Relaxed structures: ScAlO3

Films of ScAlO3 with (001) faces were cut to different thicknesses. Each has the bulk's composition, and bare surfaces. The in-plane lattice was held at the bulk's, and all atoms relaxed.

ScAlO3 (Pnma), relaxed in PBE (VASP):
{"group": "Pnma", "cell": {"a": 5.264, "b": 7.299, "c": 4.974}, "sites": [["Al", "4b", 0, 0, 0.5], ["O", "4c", 0.0456, 0.75, 0.6222], ["O", "8d", 0.1951, 0.5625, 0.1923], ["Sc", "4c", 0.0682, 0.25, 0.978]]}

The (001) surface of ScAlO3 (Pnma), 5.0 Å film, relaxed in PBE (VASP):
20
Lattice="5.2636 0 0 0 7.2991 0 0 0 17.3995" pbc="T T F"
O 1.655 0.269 6.662
O 1.655 3.38 6.662
O 0.281 5.474 6.998
Sc 2.297 5.474 7.189
Sc 2.688 1.825 7.41
Al 0.138 3.728 7.631
Al 0.138 7.221 7.631
O 4.916 1.825 7.864
O 3.643 4.043 8.155
O 3.643 6.905 8.155
O 1.012 4.043 9.245
O 1.012 6.905 9.245
O 2.284 1.825 9.535
Al 2.769 3.728 9.768
Al 2.769 7.221 9.768
Sc 0.056 1.825 9.99
Sc 4.929 5.474 10.21
O 2.913 5.474 10.402
O 4.287 0.269 10.737
O 4.287 3.38 10.737

The (001) surface of ScAlO3 (Pnma), 7.5 Å film, relaxed in PBE (VASP):
30
Lattice="5.2636 0 0 0 7.2991 0 0 0 19.8864" pbc="T T F"
O 1.739 0.195 6.609
O 1.739 3.455 6.609
O 0.147 5.474 6.996
Sc 2.707 1.825 7.296
O 4.824 1.825 7.379
Sc 2.22 5.474 7.374
Al 0.116 0.01 7.466
Al 0.116 3.639 7.466
O 3.684 4.086 8.35
O 3.684 6.862 8.35
O 1.013 4.054 9.059
O 1.013 6.895 9.059
O 2.339 1.825 9.345
Sc 4.825 5.474 9.557
Al 2.632 0 9.943
Al 2.632 3.65 9.943
Sc 0.439 1.825 10.33
O 2.925 5.474 10.541
O 4.25 0.404 10.827
O 4.25 3.245 10.827
O 1.58 0.437 11.536
O 1.58 3.213 11.536
Al 5.148 3.66 12.42
Al 5.148 7.289 12.42
Sc 3.044 1.825 12.512
O 0.439 5.474 12.507
Sc 2.556 5.474 12.59
O 5.116 1.825 12.89
O 3.525 3.844 13.277
O 3.525 7.105 13.277

The (001) surface of ScAlO3 (Pnma), 9.9 Å film, relaxed in PBE (VASP):
40
Lattice="5.2636 0 0 0 7.2991 0 0 0 22.3732" pbc="T T F"
O 1.756 0.19 6.634
O 1.756 3.46 6.634
O 0.187 5.474 6.939
Sc 2.73 1.825 7.293
Sc 2.265 5.474 7.339
O 4.869 1.825 7.492
Al 0.117 3.685 7.498
Al 0.117 7.264 7.498
O 3.698 4.103 8.381
O 3.698 6.846 8.381
O 0.979 4.021 9.096
O 0.979 6.928 9.096
O 2.363 1.825 9.31
Sc 4.881 5.474 9.793
Al 2.638 3.67 9.912
Al 2.638 7.279 9.912
Sc 0.399 1.825 10.126
O 2.872 5.474 10.543
O 4.216 0.495 10.892
O 4.216 3.154 10.892
O 1.584 0.495 11.481
O 1.584 3.154 11.481
O 0.24 5.474 11.83
Sc 3.031 1.825 12.248
Al 0.006 3.67 12.461
Al 0.006 7.279 12.461
Sc 2.249 5.474 12.58
O 4.994 1.825 13.064
O 3.611 4.021 13.277
O 3.611 6.928 13.277
O 1.067 4.103 13.992
O 1.067 6.846 13.992
O 2.237 1.825 14.881
Al 2.749 3.685 14.875
Al 2.749 7.264 14.875
Sc 4.897 5.474 15.034
Sc 0.098 1.825 15.08
O 2.819 5.474 15.434
O 4.387 0.19 15.739
O 4.387 3.46 15.739
